Crystal record: KCa2BiO5 (Immm)

This crystal was derived from KSr2BiO5 (Immm) by replacing Sr by Ca.

The geometry is from HSE06 (our DFT code, 420 eV cutoff) under symmetry constraints. Single-point runs followed with G0W0@HSE06 (VASP). Values from r2SCAN (our DFT code) and the machine-learned potential MACE-MPA-0 follow a separate relaxation.

Computing times, on virtual CPUs of a shared AMD EPYC server
Method | k-points | One run
HSE06 (our DFT code) | 7×7×7 | 51 s on 6 CPUs
r2SCAN (our DFT code) | 7×7×7 | 75 s on 1 CPU
mBEEF (VASP) | 7×7×7 | not given
r2SCAN+D4 (our DFT code) | 7×7×7 | 36 s on 1 CPU
DD-RSH-CAM (our DFT code) | 4×4×4 | 1.7 min on 1 CPU
G0W0@HSE06 (VASP) | 3×3×3 | not given
evGW@r2SCAN (VASP) | 3×3×3 | not given
MACE-MPA-0 | n/a | under 1 s on 1 CPU
One run is the wall time to compute the 9-atom cell from scratch, at fixed geometry with those k-points, plus any analysis of its bands, orbitals and charges, which differs between methods. One run of DD-RSH-CAM (our DFT code) leaves out the run for its permittivity.

A machine-learned potential finds that this structure, once disturbed, distorts and gains at least 24 meV per atom. The G0W0@HSE06 gap is rough, as its basis and k-mesh aren't fully converged. Spin-orbit coupling is left out of the properties listed below, though the crystal holds Bi.

data_KCa2BiO5
_symmetry_space_group_name_H-M 'Immm'
_symmetry_Int_Tables_number 71
_cell_length_a 4.152
_cell_length_b 6.021
_cell_length_c 11.077
_cell_angle_alpha 90
_cell_angle_beta 90
_cell_angle_gamma 90
loop_
_atom_site_label
_atom_site_fract_x
_atom_site_fract_y
_atom_site_fract_z
O1 0 0.5 0
O2 0 0.2261 0.3596
K1 0 0 0
Ca1 0 0.5 0.2225
Bi1 0 0 0.5

Ca has 7 O at 2.24 to 2.64 Å; Bi has 6 O at 2.07 to 2.08 Å.

Property | Method and value
Band gap (eV) | HSE06 gives 2.99, G0W0@HSE06 gives 3.92, r2SCAN gives 1.85
Formation energy (eV/atom) | HSE06 gives −1.933, r2SCAN gives −2.132, MACE-MPA-0 gives −2.082
Volume per atom (Å³) | HSE06 gives 15.39, r2SCAN gives 15.44, MACE-MPA-0 gives 16.21
Harmonic-mean electron mass (m_e) | r2SCAN gives 0.592

In HSE06 the gap is indirect. evGW@r2SCAN tends to overestimate gaps. The self-consistent evGW@r2SCAN in the program VASP gives a band gap of 4.04 eV.

At 0 K, PBEsol in our DFT code finds it unstable against strain.